Crystal record: VAg (Pmma)

VAg was modelled from VCu (P21/m) by replacing Cu by Ag.

The geometry is from PBEsol (our DFT code, 420 eV cutoff) under symmetry constraints. Values from optPBE-vdW (VASP) follow a separate relaxation.

Computing times, on virtual CPUs of a shared AMD EPYC server
Method | k-points | One run
PBEsol (our DFT code) | 16×9×8 | 32 s on 1 CPU
optPBE-vdW (VASP) | 16×9×8 | not given
One run is the wall time to compute the 4-atom cell from scratch, at fixed geometry with those k-points, plus any analysis of its bands, orbitals and charges, which differs between methods.

The plasma energy is the unscreened one, from the bands' slopes on the Fermi surface, which was sampled on a fine grid of its own, and not on the k-mesh. It is not the plasmon's energy, which is shifted by transitions between bands. Among metals that have been measured, Drude fits to optical data mostly come within 10% of such values for simple and noble metals. They are up to about 40% lower for transition metals and their compounds, and lower still for strongly correlated ones. The mean over directions is a root mean square. The resistivity is only the part that phonons cause in a perfect, ordered crystal, by the Boltzmann equation with harmonic phonons and no thermal expansion. In tests, half of 74 compounds measured 1.1 to 2 times r2SCAN's value, or 1.2 to 2.1 times PBEsol's, in part from their defects. A quarter measured more, carbides often several times as much, and a few about a third less than was computed. The mean over directions is the inverse of the mean conductivity, and is near a polycrystal's value. optPBE-vdW is a nonlocal van der Waals functional whose exchange was fitted to molecular dimers.

{"space_group": "Pmma (No. 51)", "abc_angstrom": [4.45, 2.619, 5.07], "angles": [90, 90, 90], "sites": [["V", "2e", 0.25, 0, 0.6371], ["Ag", "2f", 0.25, 0.5, 0.1519]]}

Property | Method and value
Formation energy (eV/atom) | PBEsol gives 0.382, optPBE-vdW gives 0.410
Volume per atom (Å³) | PBEsol gives 14.77, optPBE-vdW gives 15.63
Resistivity from phonons at 300 K (mean over directions), in μΩ cm | PBEsol gives 30.9
Drude plasma energy (mean over directions), in eV | PBEsol gives 4.03

It has no band gap in PBEsol, and the states at the Fermi level are mainly V d. The hybrid HSE06 in our DFT code has no result, as it relaxes the crystal to another structure. The machine-learned potential PET-MAD-S 1.6 has no result, as its cell changes shape by over a third as it relaxes.

At 0 K, PBEsol finds no imaginary vibration in a supercell of 180 atoms. In PBEsol it is unstable against its elements.